LaCe2Fe3Ge9 (Fmm2)

This crystal was modelled from CeFeGe3 (I4mm) by replacing 33.3% of the Ce by La in an ordered pattern.

Method
We optimised the atoms and lattice with plane-wave r2SCAN in our DFT code, keeping the symmetry. We then ran the hybrid HSE06 (our DFT code) on the result. For comparison we relaxed it with PBEsol (GPAW) and the machine-learned potential PET-OMat-S.

Computing times, on virtual CPUs of a shared Intel Xeon server
Method | k-points | One run
r2SCAN (our DFT code) | 6×6×6 | 2.2 min on 16 CPUs
r2SCAN (GPAW) | 6×6×6 | not given
PBEsol (GPAW) | 6×6×6 | not given
HSE06 (our DFT code) | 6×6×6 | 19 min on 16 CPUs
PET-OMat-S | n/a | under 1 s on 1 CPU
One run is the wall time to compute the 15-atom cell from scratch, at fixed geometry with those k-points, plus any analysis of its bands, orbitals and charges, which differs between methods.

The properties listed below are for a state with no moment on Fe. HSE06 tends to make a metal's bands too wide and its moments too large, so a GGA is often nearer to measurement. The density of states is a broadened average over interpolated bands, and can be 20% or more from the value at the Fermi level itself. A review of the runs doubts the density of states, as the average over energy may be far from the value at the Fermi level itself, and can even change the other way.

Properties
Formation energy (eV/atom): r2SCAN gives −0.403, PBEsol gives −0.582, PET-OMat-S gives −0.515
Volume per atom (Å³): r2SCAN gives 18.22, PBEsol gives 17.86, PET-OMat-S gives 18.59
Bulk modulus (GPa): PET-OMat-S gives 95
Density of states within 0.4 eV of E_F (states/eV per atom): r2SCAN gives 1.13, HSE06 gives 0.43, PBEsol gives 1.43

It has no band gap in r2SCAN, and the states at the Fermi level are mainly Ce f and Fe d. It has none in HSE06 either. In GPAW, r2SCAN gives a density of states within 0.4 eV of E_F of 1.30 states/eV per atom.

Stability
At 0 K, PET-OMat-S finds no imaginary vibration in a supercell of 60 atoms.

Structure
The crystal is orthorhombic, Fmm2 (No. 42), with a = 6.063 Å, b = 18.196 Å, c = 9.910 Å. Its sites are Fe 8c (0, 0.1676, 0.174), 4a (0, 0, 0.674); Ge 4a (0, 0, 0.447), 8c (0, 0.3315, 0.448), 16e (0.252, 0.0847, 0.265), 8b (1/4, 1/4, 0.265); La 4a (0, 0, 0.008); Ce 8c (0, 0.3340, 0.000).